Relaxed structures: Pd4GeSn

In Pd4GeSn, every Sn atom was replaced by Ti, Hf or Pb. Each began in the structure of Pd4GeSn, and the atoms and the lattice relaxed within its symmetry.

Pd4GeTi (P-6m2), held on the lattice of Pd4GeSn, relaxed in PBEsol (GPAW):
{"group": "P-6m2", "cell": {"a": 4.401, "c": 5.57}, "sites": [["Ge", "1e", "2/3", "1/3", 0], ["Pd", "1a", 0, 0, 0], ["Pd", "1f", "2/3", "1/3", 0.5], ["Pd", "2h", "1/3", "2/3", 0.2569], ["Ti", "1b", 0, 0, 0.5]]}
